Relaxed structures: Ba2ZrTiO6

Shear strain was applied to Ba2ZrTiO6 between [001] and [110]. The strain is the decrease of the right angle between them, in hundredths of a radian. Indices refer to the conventional cell of the ordered crystal (P4/mmm). On the cubic axes of the simpler crystal in which Ti and Zr aren't told apart, [001] is of the type <100> and [110] is of the type <100>. Only the atoms relaxed in the strained cells.

Ba2ZrTiO6 (P4/mmm), +1.5% shear strain between [001] and [110], relaxed in PBE (VASP):
{"group": "C2/m", "cell": {"a": 8.246, "b": 8.245, "c": 4.16, "beta": 90.86}, "sites": [["Ba", "4e", 0.25, 0.25, 0], ["O", "2a", 0, 0, 0], ["O", "2b", 0, 0.5, 0], ["O", "4h", 0, 0.2577, 0.5], ["O", "4i", 0.2423, 0.5, 0.5007], ["Ti", "2d", 0, 0.5, 0.5], ["Zr", "2c", 0, 0, 0.5]]}

Ba2ZrTiO6 (P4/mmm), +3% shear strain between [001] and [110], relaxed in PBE (VASP):
{"group": "C2/m", "cell": {"a": 8.246, "b": 8.245, "c": 4.16, "beta": 91.72}, "sites": [["Ba", "4e", 0.25, 0.25, 0], ["O", "2a", 0, 0, 0], ["O", "2b", 0, 0.5, 0], ["O", "4h", 0, 0.2577, 0.5], ["O", "4i", 0.2423, 0.5, 0.5013], ["Ti", "2d", 0, 0.5, 0.5], ["Zr", "2c", 0, 0, 0.5]]}

Ba2ZrTiO6 (P4/mmm), +4.5% shear strain between [001] and [110], relaxed in PBE (VASP):
{"group": "C2/m", "cell": {"a": 8.247, "b": 8.245, "c": 4.161, "beta": 92.58}, "sites": [["Ba", "4e", 0.25, 0.25, 0], ["O", "2a", 0, 0, 0], ["O", "2b", 0, 0.5, 0], ["O", "4h", 0, 0.2577, 0.5], ["O", "4i", 0.2423, 0.5, 0.502], ["Ti", "2d", 0, 0.5, 0.5], ["Zr", "2c", 0, 0, 0.5]]}
